Tetragonal LiCdH2 from first principles

LiCdH2 was modelled from AgZnH2 (P4/mmm; itself made from LiNiH2 by substitution) by replacing Ag by Li, then replacing Zn by Cd.

We optimised the atoms and lattice with plane-wave r2SCAN in VASP, keeping the symmetry. For comparison we relaxed it with PBEsol (VASP), the machine-learned potential MACE-MPA-0 and LAK (VASP).

Computing times, on virtual CPUs of a shared Intel Xeon server
Method | k-points | One run
r2SCAN (VASP) | 11×11×14 | not given
r2SCAN (GPAW) | 11×11×14 | 2.4 min on 2 CPUs
PBEsol (VASP) | 11×11×14 | not given
LAK (VASP) | 11×11×14 | not given
MACE-MPA-0 | n/a | under 1 s on 1 CPU
One run is the wall time to compute the 4-atom cell from scratch, at fixed geometry with those k-points, plus any analysis of its bands, orbitals and charges, which differs between methods.

A machine-learned potential finds that this structure, once disturbed, distorts and gains at least 148 meV per atom. The Fermi velocity is from interpolated bands, which at times puts it 10 to 20% too low. The density of states is a broadened average over interpolated bands, and can be 20% or more from the value at the Fermi level itself.

Tetragonal, P4/mmm (No. 123), with a = 3.921 Å, c = 3.085 Å
H 2e (0, 1/2, 1/2)
Cd 1d (1/2, 1/2, 1/2)
Li 1a (0, 0, 0)

At 0 K, PBEsol finds it unstable, with imaginary vibration at the zone centre (down to 367i cm⁻¹). In r2SCAN it is unstable against its elements.

Property | Method and value
Formation energy (eV/atom) | r2SCAN gives 0.076, PBEsol gives 0.049, MACE-MPA-0 gives 0.066, LAK gives 0.104
Volume per atom (Å³) | r2SCAN gives 11.86, PBEsol gives 11.52, MACE-MPA-0 gives 12.24, LAK gives 13.04
Bulk modulus (GPa) | MACE-MPA-0 gives 35
Density of states at E_F (states/eV per atom) | r2SCAN gives 0.16, PBEsol gives 0.17, LAK gives 0.17
Highest phonon at Γ (cm⁻¹) | MACE-MPA-0 gives 1065
Mean Fermi velocity (10⁵ m/s) | r2SCAN gives 9.2, PBEsol gives 9.2, LAK gives 8.6

It has no band gap in r2SCAN, and the states at the Fermi level are mainly Cd p and Cd s.